CsPbBiF6 (P312)

CsPbBiF6 was derived from CsPbBiCl6 (P312) by replacing Cl by F.

Method
We optimised the atoms and lattice with plane-wave r2SCAN in our DFT code, keeping the symmetry. We then ran the hybrid HSE06 (our DFT code) on the result. For comparison we relaxed it with PBEsol (our DFT code).

Computing times, on virtual CPUs of a shared AMD EPYC server
Method | k-points | One run
r2SCAN (our DFT code) | 5×5×4 | 49 s on 1 CPU
PBEsol (our DFT code) | 5×5×4 | 30 s on 1 CPU
r2SCAN+D3(BJ) (GPAW) | 5×5×4 | not given
TASK (VASP) | 5×5×4 | not given
HSE06 (our DFT code) | 3×3×2 | 37 s on 1 CPU
HISS (our DFT code) | 3×3×2 | 40 s on 1 CPU
One run is the wall time to compute the 9-atom cell from scratch, at fixed geometry with those k-points, plus any analysis of its bands, orbitals and charges, which differs between methods.

A machine-learned potential finds that this structure, once disturbed, distorts and gains at least 9 meV per atom. Spin-orbit coupling is left out of the properties listed below, though the crystal holds Bi and Pb.

Structure
data_CsPbBiF6
_symmetry_space_group_name_H-M 'P312'
_symmetry_Int_Tables_number 149
_cell_length_a 6.53
_cell_length_b 6.53
_cell_length_c 5.958
_cell_angle_alpha 90
_cell_angle_beta 90
_cell_angle_gamma 120
loop_
_atom_site_label
_atom_site_fract_x
_atom_site_fract_y
_atom_site_fract_z
F1 0.6305 0.0211 0.2972
Cs1 0 0 0
Pb1 0.3333 0.6667 0.5
Bi1 0.6667 0.3333 0.5

Cs has 6 F at 3.05 Å; Bi has 6 F at 2.28 Å; Pb has 6 F at 2.47 Å.

Properties
Property | r2SCAN | HSE06 | PBEsol
Band gap (eV) | 3.92 | 4.74 | 3.50
Formation energy (eV/atom) | −2.597 | n/a | −2.436
Volume per atom (Å³) | 24.44 | n/a | 24.30
Bulk modulus (GPa) | n/a | n/a | 19
Harmonic-mean electron mass (m_e) | 0.796 | n/a | 0.800
Mean electronic permittivity | 2.30 | n/a | 2.41

In r2SCAN the gap is direct; the valence edge is mainly F p; the conduction edge is mainly Pb p and Bi p. TASK in the program VASP disagrees on the harmonic-mean electron mass, giving 1.017 m_e. Local-orbital LDA in the program CP2K disagrees on the volume per atom, giving 22.45 Å³.

Stability
At 0 K, r2SCAN finds it unstable, with imaginary vibration at the zone centre (down to 109i cm⁻¹).